Computed properties of Ta2WMoP4 (Cm)

The starting structure is that of MoP (P-6m2), with 1/2 of the Mo replaced by Ta and 1/4 of the Mo replaced by W in one ordered arrangement.

How was it computed?
VASP relaxed the cell in r2SCAN, with PBE PAW potentials (P, Mo_sv, Ta_pv, W_sv), a 450 eV cutoff, Gaussian smearing of 0.1 eV. A copy was also relaxed with the machine-learned potential MACE-MPA-0.

Computing times, on virtual CPUs of a shared server
Method | k-points | One run
r2SCAN (VASP) | 12×12×5 | not given
r2SCAN (GPAW) | 12×12×5 | 5.3 min on 8 CPUs
r2SCAN+rVV10 (VASP) | 12×12×5 | not given
MACE-MPA-0 | n/a | under 1 s on 1 CPU
One run is the wall time to compute the 8-atom cell from scratch, at fixed geometry with those k-points, plus any analysis of its bands, orbitals and charges, which differs between methods.

The density of states is a broadened average over interpolated bands, and can be 20% or more from the value at the Fermi level itself. The formation energy's elemental references include orthorhombic P. The k-mesh alone can make changes of about 3% in the density of states, so its trend here is hardly resolved.

Where are the atoms?
The crystal is monoclinic (Cm). Its primitive cell in JSON:
{"lattice_angstrom": [[4.3192, -1.6381, -0.0053], [4.3192, 1.6381, -0.0053], [-1.1059, 0.0, 8.549]], "species": ["P", "P", "P", "P", "Mo", "Ta", "Ta", "W"], "fractional": [[0.705, 0.705, 0.9628], [0.9582, 0.9582, 0.7101], [0.2112, 0.2112, 0.4555], [0.4593, 0.4593, 0.205], [0.7513, 0.7513, 0.2494], [0.2498, 0.2498, 0.7521], [0.5009, 0.5009, 0.498], [0.9976, 0.9976, 0.0006]]}

What does the calculation predict?
Method | Formation energy (eV/atom) | Bulk modulus (GPa) | Density of states within 0.4 eV of E_F (states/eV per atom)
r2SCAN | −0.761 | n/a | 0.39
MACE-MPA-0 | −0.680 | 225 | n/a

What is known of its stability?
At 0 K, MACE-MPA-0 finds no imaginary vibration in a supercell of 64 atoms.